Relaxed structures: MnGaAl

One point defect at a time was put into MnGaAl: Mn-on-Al antisite; Mn vacancy; Ga vacancy. The perfect cell has 24 atoms. Its lattice was held, and the atoms relaxed.

A neutral Mn-on-Al antisite in MnGaAl (P42/mmc), 24-atom cell, spin-polarized, relaxed in r2SCAN (VASP):
{"group": "Immm", "cell": {"a": 8.597, "b": 8.597, "c": 10.533}, "sites": [["Al", "2b", 0, 0.5, 0.5], ["Al", "2c", 0, 0, 0.5], ["Al", "2d", 0, 0.5, 0], ["Al", "8k", 0.25, 0.25, 0.25], ["Ga", "4i", 0, 0, 0.2442], ["Ga", "4j", 0, 0.5, 0.25], ["Ga", "8n", 0.2422, 0.2459, 0], ["Mn", "2a", 0, 0, 0], ["Mn", "8m", 0.2447, 0.5, 0.3736], ["Mn", "8m", 0.2493, 0, 0.3761]]}

A neutral Mn-on-Al antisite in MnGaAl (P42/mmc), 24-atom cell, spin-polarized, relaxed in PBEsol (GPAW):
{"group": "Immm", "cell": {"a": 8.424, "b": 8.424, "c": 10.519}, "sites": [["Al", "2b", 0, 0.5, 0.5], ["Al", "2c", 0, 0, 0.5], ["Al", "2d", 0, 0.5, 0], ["Al", "8k", 0.25, 0.25, 0.25], ["Ga", "4i", 0, 0, 0.2456], ["Ga", "4j", 0, 0.5, 0.2501], ["Ga", "8n", 0.2383, 0.2476, 0], ["Mn", "2a", 0, 0, 0], ["Mn", "8m", 0.2498, 0, 0.126], ["Mn", "8m", 0.2498, 0.5, 0.1247]]}

A neutral Mn vacancy in MnGaAl (P42/mmc), 24-atom cell, spin-polarized, relaxed in r2SCAN (VASP):
{"group": "I-4m2", "cell": {"a": 8.597, "c": 10.533}, "sites": [["Al", "8i", 0, 0.2422, 0.8787], ["Al", "8i", 0, 0.251, 0.377], ["Ga", "8i", 0, 0.2448, 0.1258], ["Ga", "8i", 0, 0.2503, 0.6248], ["Mn", "2b", 0, 0, 0.5], ["Mn", "2c", 0, 0.5, 0.25], ["Mn", "2d", 0, 0.5, 0.75], ["Mn", "4e", 0, 0, 0.2521], ["Mn", "4f", 0, 0.5, 0.5002]]}

A neutral Mn vacancy in MnGaAl (P42/mmc), 24-atom cell, spin-polarized, relaxed in PBEsol (GPAW):
{"group": "I-4m2", "cell": {"a": 8.424, "c": 10.519}, "sites": [["Al", "8i", 0, 0.2426, 0.8747], ["Al", "8i", 0, 0.2507, 0.3762], ["Ga", "8i", 0, 0.2444, 0.1276], ["Ga", "8i", 0, 0.2501, 0.6246], ["Mn", "2b", 0, 0, 0.5], ["Mn", "2c", 0, 0.5, 0.25], ["Mn", "2d", 0, 0.5, 0.75], ["Mn", "4e", 0, 0, 0.2523], ["Mn", "4f", 0, 0.5, 0.5]]}

A neutral Ga vacancy in MnGaAl (P42/mmc), 24-atom cell, spin-polarized, relaxed in r2SCAN (VASP):
{"group": "Immm", "cell": {"a": 8.597, "b": 8.597, "c": 10.533}, "sites": [["Al", "4i", 0, 0, 0.248], ["Al", "4j", 0, 0.5, 0.2471], ["Al", "8n", 0.2397, 0.2503, 0], ["Ga", "2b", 0, 0.5, 0.5], ["Ga", "2c", 0, 0, 0.5], ["Ga", "2d", 0, 0.5, 0], ["Ga", "8k", 0.25, 0.25, 0.25], ["Mn", "8m", 0.2488, 0.5, 0.3751], ["Mn", "8m", 0.2496, 0, 0.3754]]}

A neutral Ga vacancy in MnGaAl (P42/mmc), 24-atom cell, spin-polarized, relaxed in PBEsol (GPAW):
{"group": "Immm", "cell": {"a": 8.424, "b": 8.424, "c": 10.519}, "sites": [["Al", "4i", 0, 0, 0.2434], ["Al", "4j", 0, 0.5, 0.2504], ["Al", "8n", 0.2361, 0.2487, 0], ["Ga", "2b", 0, 0.5, 0.5], ["Ga", "2c", 0, 0, 0.5], ["Ga", "2d", 0, 0.5, 0], ["Ga", "8k", 0.25, 0.25, 0.25], ["Mn", "8m", 0.2499, 0.5, 0.1248], ["Mn", "8m", 0.25, 0, 0.1246]]}
